Relaxed structures: SrInSn

The amount of Hg in SrInSn was varied, by putting it in place of one In atom in cells of 36 and 12 atoms. In each cell the atoms and the lattice relaxed.

SrInSn (P63/mmc), relaxed in LDA (SIESTA):
{"group": "P6_3/mmc", "cell": {"a": 4.749, "c": 18.057}, "sites": [["In", "4f", "1/3", "2/3", 0.1594], ["Sn", "4f", "1/3", "2/3", 0.6078], ["Sr", "2a", 0, 0, 0], ["Sr", "2b", 0, 0, 0.25]]}

Hg substituting for In in SrInSn (P63/mmc), 8.33% Hg, relaxed in r2SCAN (VASP) (doubtful: differences from other cells or methods may come from unequal k-meshes, smearings or other settings):
{"group": "P31m", "cell": {"a": 8.33, "c": 18.88}, "sites": [["Hg", "1a", 0, 0, 0.8462], ["In", "1a", 0, 0, 0.6553], ["In", "2b", "1/3", "2/3", 0.6614], ["In", "2b", "1/3", "2/3", 0.8429], ["In", "3c", 0, 0.6661, 0.1582], ["In", "3c", 0, 0.6662, 0.3404], ["Sn", "1a", 0, 0, 0.1102], ["Sn", "1a", 0, 0, 0.3889], ["Sn", "2b", "1/3", "2/3", 0.1093], ["Sn", "2b", "1/3", "2/3", 0.3896], ["Sn", "3c", 0, 0.664, 0.611], ["Sn", "3c", 0, 0.6647, 0.8875], ["Sr", "3c", 0, 0.3239, 0.7529], ["Sr", "3c", 0, 0.3312, 0.9975], ["Sr", "3c", 0, 0.3322, 0.5008], ["Sr", "3c", 0, 0.3328, 0.2493]]}

Hg substituting for In in SrInSn (P63/mmc), 8.33% Hg, relaxed in PBEsol (VASP) (doubtful: differences from other cells or methods may come from unequal k-meshes, smearings or other settings):
{"group": "P31m", "cell": {"a": 8.331, "c": 18.212}, "sites": [["Hg", "1a", 0, 0, 0.1538], ["In", "1a", 0, 0, 0.3464], ["In", "2b", "1/3", "2/3", 0.1544], ["In", "2b", "1/3", "2/3", 0.3407], ["In", "3c", 0, 0.3338, 0.6585], ["In", "3c", 0, 0.3339, 0.8429], ["Sn", "1a", 0, 0, 0.6105], ["Sn", "1a", 0, 0, 0.8903], ["Sn", "2b", "1/3", "2/3", 0.6096], ["Sn", "2b", "1/3", "2/3", 0.8915], ["Sn", "3c", 0, 0.3337, 0.1126], ["Sn", "3c", 0, 0.3354, 0.3889], ["Sr", "3c", 0, 0.6673, 0.7506], ["Sr", "3c", 0, 0.6677, 0.5004], ["Sr", "3c", 0, 0.6689, 0.0013], ["Sr", "3c", 0, 0.6736, 0.2472]]}

Hg substituting for In in SrInSn (P63/mmc), 8.33% Hg, relaxed in LDA (SIESTA) (doubtful: differences from other cells or methods may come from unequal k-meshes, smearings or other settings):
{"group": "P31m", "cell": {"a": 8.199, "c": 18.071}, "sites": [["Hg", "1a", 0, 0, 0.1572], ["In", "1a", 0, 0, 0.3376], ["In", "2b", "1/3", "2/3", 0.159], ["In", "2b", "1/3", "2/3", 0.3374], ["In", "3c", 0, 0.3338, 0.6609], ["In", "3c", 0, 0.3341, 0.8408], ["Sn", "1a", 0, 0, 0.6089], ["Sn", "1a", 0, 0, 0.8921], ["Sn", "2b", "1/3", "2/3", 0.6082], ["Sn", "2b", "1/3", "2/3", 0.8935], ["Sn", "3c", 0, 0.3328, 0.1102], ["Sn", "3c", 0, 0.3342, 0.3908], ["Sr", "3c", 0, 0.6672, 0.7507], ["Sr", "3c", 0, 0.6677, 0.4986], ["Sr", "3c", 0, 0.6696, 0.003], ["Sr", "3c", 0, 0.6713, 0.2476]]}

Hg substituting for In in SrInSn (P63/mmc), 25% Hg, relaxed in r2SCAN (VASP):
12
Lattice="4.8052 0 0 -2.4026 4.1614 0 0 0 18.8796" pbc="T T T"
Sn 2.403 1.387 2.037
In 0 2.774 2.907
Sr 0 0 4.68
In 0 2.774 6.457
Sn 2.403 1.387 7.341
Sr 0 0 9.478
Sn 0 2.774 11.517
In 2.403 1.387 12.405
Sr 0 0 14.323
Hg 2.403 1.387 16.114
Sn 0 2.774 16.712
Sr 0 0 18.745

Hg substituting for In in SrInSn (P63/mmc), 25% Hg, relaxed in PBEsol (VASP):
12
Lattice="4.7839 0 0 -2.392 4.143 0 0 0 18.3046" pbc="T T T"
Sn 2.392 1.381 1.951
In 0 2.762 2.819
Sr 0 0 4.541
In 0 2.762 6.265
Sn 2.392 1.381 7.142
Sr 0 0 9.187
Sn 0 2.762 11.158
In 2.392 1.381 12.051
Sr 0 0 13.875
Hg 2.392 1.381 15.592
Sn 0 2.762 16.215
Sr 0 0 18.182

Hg substituting for In in SrInSn (P63/mmc), 25% Hg, relaxed in LDA (SIESTA):
12
Lattice="4.7365 0 0 -2.3682 4.1019 0 0 0 17.9573" pbc="T T T"
Sn 2.368 1.367 1.866
In 0 2.735 2.761
Sr 0 0 4.436
In 0 2.735 6.112
Sn 2.368 1.367 7.021
Sr 0 0 9.025
Sn 0 2.735 10.955
In 2.368 1.367 11.887
Sr 0 0 13.62
Hg 2.368 1.367 15.312
Sn 0 2.735 15.918
Sr 0 0 17.809
